Relaxed structures: HfO2

In HfO2, one Hf atom in 8 was replaced by Pd or Re. All runs used one cell of 24 atoms, in which the atoms and the lattice relaxed.

Pd substituting for Hf in HfO2 (Pnma), 1 in 8, relaxed in HSE06:
24
Lattice="-5.6509 -3.3046 0.0998 5.6509 -3.3046 -0.0998 -0.1168 -3.3046 6.4221" pbc="T T T"
O 0.736 -4.127 0.5
O 0.736 -0.83 0.5
Hf 4.247 -4.125 0.614
Hf -1.404 -4.136 0.714
O 2.734 -2.478 1.077
O -3.073 -2.478 1.21
O -0.257 -2.478 1.994
O -0.307 -5.783 2.134
Hf 1.483 -4.197 2.47
Hf -4.168 -4.065 2.569
O 3.607 -4.236 2.784
O -2.044 -4.025 2.884
O -3.623 -5.783 3.665
O 1.714 -5.783 3.719
Pd -1.04 -2.478 3.713
Hf -1.515 -5.783 3.889
O 0.129 -7.586 4.176
O 0.129 -3.98 4.176
O 2.697 -7.525 5.498
O -2.954 -7.346 5.598
Hf -4.399 -5.783 5.786
Hf 1.412 -5.783 5.756
O -1.016 -9.088 5.888
O -0.878 -5.783 5.852

Pd substituting for Hf in HfO2 (Pnma), 1 in 8, relaxed in PBEsol:
24
Lattice="-5.6161 -3.2827 0.0827 5.6161 -3.2827 -0.0827 -0.0965 -3.2827 6.4269" pbc="T T T"
O 0.741 -4.104 0.491
O 0.741 -0.82 0.491
Hf 4.223 -4.104 0.645
Hf -1.394 -4.103 0.728
O 2.706 -2.462 1.089
O -3.035 -2.462 1.191
O -0.236 -2.462 1.989
O -0.29 -5.745 2.134
Hf 1.467 -4.165 2.461
Hf -4.149 -4.042 2.543
O 3.589 -4.196 2.793
O -2.027 -4.011 2.876
O -3.621 -5.745 3.664
O 1.737 -5.745 3.717
Pd 4.584 -5.745 3.653
Hf -1.512 -5.745 3.934
O 0.134 -7.483 4.191
O 0.134 -4.007 4.191
O 2.722 -7.487 5.488
O -2.894 -7.285 5.571
Hf 1.416 -5.745 5.742
Hf -4.361 -5.745 5.762
O -0.99 -9.028 5.895
O -0.844 -5.745 5.884

Pd substituting for Hf in HfO2 (Pnma), 1 in 8, relaxed in r2SCAN:
24
Lattice="-5.6413 -3.3029 0.0874 5.6413 -3.3029 -0.0874 -0.1022 -3.3029 6.4401" pbc="T T T"
O 0.742 -4.126 0.498
O 0.742 -0.828 0.498
Hf 4.24 -4.127 0.631
Hf -1.401 -4.13 0.719
O 2.724 -2.477 1.078
O -3.055 -2.477 1.197
O -0.24 -2.477 1.996
O -0.29 -5.78 2.149
Hf 1.474 -4.193 2.476
Hf -4.167 -4.064 2.563
O 3.6 -4.218 2.789
O -2.041 -4.039 2.876
Pd 4.598 -5.78 3.647
O -3.63 -5.78 3.671
O 1.74 -5.78 3.729
Hf -1.516 -5.78 3.921
O 0.132 -7.547 4.198
O 0.132 -4.013 4.198
O 2.721 -7.527 5.504
O -2.92 -7.335 5.591
Hf -4.379 -5.78 5.789
Hf 1.419 -5.78 5.763
O -0.993 -9.083 5.919
O -0.859 -5.78 5.882

Pd substituting for Hf in HfO2 (Pnma), 1 in 8, relaxed in r2SCAN+D3(BJ)-ATM:
24
Lattice="-5.6284 -3.2955 0.0827 5.6284 -3.2955 -0.0827 -0.0967 -3.2955 6.4313" pbc="T T T"
O 0.743 -4.118 0.495
O 0.743 -0.825 0.495
Hf 4.232 -4.118 0.636
Hf -1.397 -4.12 0.719
O 2.714 -2.472 1.081
O -3.044 -2.472 1.191
O -0.234 -2.472 1.995
O -0.287 -5.767 2.145
Hf 1.471 -4.183 2.471
Hf -4.157 -4.056 2.554
O 3.594 -4.208 2.788
O -2.034 -4.03 2.871
Pd 4.589 -5.767 3.648
O -3.624 -5.767 3.665
O 1.743 -5.767 3.723
Hf -1.513 -5.767 3.923
O 0.132 -7.526 4.195
O 0.132 -4.008 4.195
O 2.725 -7.513 5.492
O -2.903 -7.316 5.575
Hf -4.366 -5.767 5.775
Hf 1.42 -5.767 5.753
O -0.989 -9.063 5.911
O -0.849 -5.767 5.879

Re substituting for Hf in HfO2 (Pnma), 1 in 8, spin-polarized, relaxed in HSE06:
24
Lattice="-5.6375 -3.3074 0.0941 5.6375 -3.3074 -0.0941 -0.111 -3.3074 6.4343" pbc="T T T"
O 0.741 -4.147 0.492
O 0.741 -0.814 0.492
Hf 4.233 -4.136 0.627
Hf -1.404 -4.132 0.722
O 2.716 -2.481 1.041
O -3.027 -2.481 1.187
O -0.239 -2.481 2.028
O -0.285 -5.788 2.158
Hf 1.458 -4.193 2.476
Hf -4.179 -4.076 2.571
O 3.592 -4.217 2.771
O -2.046 -4.051 2.865
O -3.637 -5.788 3.673
O 1.796 -5.788 3.702
Re 4.55 -5.788 3.693
Hf -1.525 -5.788 3.91
O 0.119 -7.551 4.209
O 0.119 -4.025 4.209
O 2.718 -7.537 5.488
O -2.919 -7.346 5.582
Hf 1.379 -5.788 5.74
Hf -4.354 -5.788 5.804
O -1.008 -9.095 5.892
O -0.873 -5.788 5.882

Re substituting for Hf in HfO2 (Pnma), 1 in 8, spin-polarized, relaxed in PBEsol:
24
Lattice="-5.6132 -3.2814 0.0813 5.6132 -3.2814 -0.0813 -0.096 -3.2814 6.4344" pbc="T T T"
O 0.742 -4.117 0.482
O 0.742 -0.805 0.482
Hf -1.397 -4.099 0.734
Hf 4.217 -4.105 0.653
O 2.69 -2.461 1.051
O -3.008 -2.461 1.176
O -0.217 -2.461 2.039
O -0.274 -5.743 2.158
Hf 1.453 -4.157 2.46
Hf -4.16 -4.046 2.542
O 3.588 -4.184 2.777
O -2.026 -4.019 2.858
O -3.63 -5.743 3.668
O 1.818 -5.743 3.696
Re 4.532 -5.743 3.725
Hf -1.525 -5.743 3.945
O 0.121 -7.461 4.218
O 0.121 -4.025 4.218
O 2.736 -7.488 5.478
O -2.877 -7.278 5.56
Hf 1.378 -5.743 5.718
Hf -4.333 -5.743 5.775
O -0.995 -9.024 5.892
O -0.851 -5.743 5.906

Re substituting for Hf in HfO2 (Pnma), 1 in 8, spin-polarized, relaxed in r2SCAN:
24
Lattice="-5.6386 -3.3062 0.0886 5.6386 -3.3062 -0.0886 -0.1047 -3.3062 6.4439" pbc="T T T"
O 0.745 -4.146 0.49
O 0.745 -0.813 0.49
Hf 4.235 -4.135 0.637
Hf -1.403 -4.131 0.726
O 2.711 -2.48 1.04
O -3.025 -2.48 1.182
O -0.232 -2.48 2.036
O -0.28 -5.786 2.165
Hf 1.459 -4.191 2.477
Hf -4.18 -4.075 2.565
O 3.594 -4.211 2.774
O -2.045 -4.055 2.862
O -3.643 -5.786 3.676
O 1.81 -5.786 3.706
Re 4.548 -5.786 3.712
Hf -1.529 -5.786 3.928
O 0.12 -7.534 4.22
O 0.12 -4.038 4.22
O 2.733 -7.538 5.49
O -2.905 -7.34 5.578
Hf 1.38 -5.786 5.741
Hf -4.35 -5.786 5.804
O -0.998 -9.092 5.908
O -0.866 -5.786 5.899

Re substituting for Hf in HfO2 (Pnma), 1 in 8, spin-polarized, relaxed in r2SCAN+D3(BJ)-ATM:
24
Lattice="-5.6256 -3.2985 0.084 5.6256 -3.2985 -0.084 -0.0992 -3.2985 6.4359" pbc="T T T"
O 0.745 -4.137 0.488
O 0.745 -0.81 0.488
Hf 4.226 -4.125 0.642
Hf -1.4 -4.121 0.726
O 2.702 -2.474 1.042
O -3.015 -2.474 1.177
O -0.225 -2.474 2.035
O -0.275 -5.772 2.163
Hf 1.456 -4.18 2.472
Hf -4.17 -4.066 2.556
O 3.588 -4.2 2.772
O -2.037 -4.046 2.856
O -3.636 -5.772 3.67
O 1.814 -5.772 3.701
Re 4.537 -5.772 3.714
Hf -1.526 -5.772 3.931
O 0.12 -7.511 4.218
O 0.12 -4.034 4.218
O 2.737 -7.524 5.479
O -2.889 -7.32 5.563
Hf 1.38 -5.772 5.731
Hf -4.337 -5.772 5.79
O -0.993 -9.071 5.901
O -0.857 -5.772 5.897
